Relaxed structures: CoAl2

In CoAl2, one Al atom in 16 was replaced by Cd or Sn. All runs used one cell of 24 atoms, in which the atoms and the lattice relaxed.

CoAl2 (P4/mmm), relaxed in r2SCAN+SOC:
{"group": "P4/mmm", "cell": {"a": 4.086, "c": 2.627}, "sites": [["Al", "2e", 0, 0.5, 0.5], ["Co", "1a", 0, 0, 0]]}

Cd substituting for Al in CoAl2 (P4/mmm), 1 in 16, relaxed in r2SCAN+SOC:
{"group": "Immm", "cell": {"a": 8.154, "b": 8.293, "c": 10.561}, "sites": [["Al", "2b", 0, 0.5, 0.5], ["Al", "2c", 0, 0, 0.5], ["Al", "2d", 0, 0.5, 0], ["Al", "4i", 0, 0, 0.2526], ["Al", "4j", 0, 0.5, 0.2519], ["Al", "8k", 0.25, 0.25, 0.25], ["Al", "8n", 0.2489, 0.2537, 0], ["Cd", "2a", 0, 0, 0], ["Co", "8l", 0, 0.2497, 0.3763], ["Co", "8l", 0, 0.2601, 0.1286]]}

Sn substituting for Al in CoAl2 (P4/mmm), 1 in 16, relaxed in r2SCAN:
{"group": "Immm", "cell": {"a": 8.18, "b": 8.251, "c": 10.599}, "sites": [["Al", "2b", 0, 0.5, 0.5], ["Al", "2c", 0, 0, 0.5], ["Al", "2d", 0, 0.5, 0], ["Al", "4i", 0, 0, 0.2565], ["Al", "4j", 0, 0.5, 0.2512], ["Al", "8k", 0.25, 0.25, 0.25], ["Al", "8n", 0.2477, 0.2423, 0.5], ["Co", "8l", 0, 0.2495, 0.3749], ["Co", "8l", 0, 0.2552, 0.1275], ["Sn", "2a", 0, 0, 0]]}

Sn substituting for Al in CoAl2 (P4/mmm), 1 in 16, relaxed in PBEsol:
{"group": "Immm", "cell": {"a": 8.155, "b": 8.229, "c": 10.603}, "sites": [["Al", "2b", 0, 0.5, 0.5], ["Al", "2c", 0, 0, 0.5], ["Al", "2d", 0, 0.5, 0], ["Al", "4i", 0, 0, 0.2561], ["Al", "4j", 0, 0.5, 0.2512], ["Al", "8k", 0.25, 0.25, 0.25], ["Al", "8n", 0.2479, 0.2412, 0.5], ["Co", "8l", 0, 0.2497, 0.375], ["Co", "8l", 0, 0.2549, 0.1274], ["Sn", "2a", 0, 0, 0]]}

Sn substituting for Al in CoAl2 (P4/mmm), 1 in 16, relaxed in r2SCAN+SOC:
{"group": "Immm", "cell": {"a": 8.18, "b": 8.251, "c": 10.598}, "sites": [["Al", "2b", 0, 0.5, 0.5], ["Al", "2c", 0, 0, 0.5], ["Al", "2d", 0, 0.5, 0], ["Al", "4i", 0, 0, 0.2565], ["Al", "4j", 0, 0.5, 0.2512], ["Al", "8k", 0.25, 0.25, 0.25], ["Al", "8n", 0.2477, 0.2424, 0.5], ["Co", "8l", 0, 0.2495, 0.3748], ["Co", "8l", 0, 0.2552, 0.1275], ["Sn", "2a", 0, 0, 0]]}
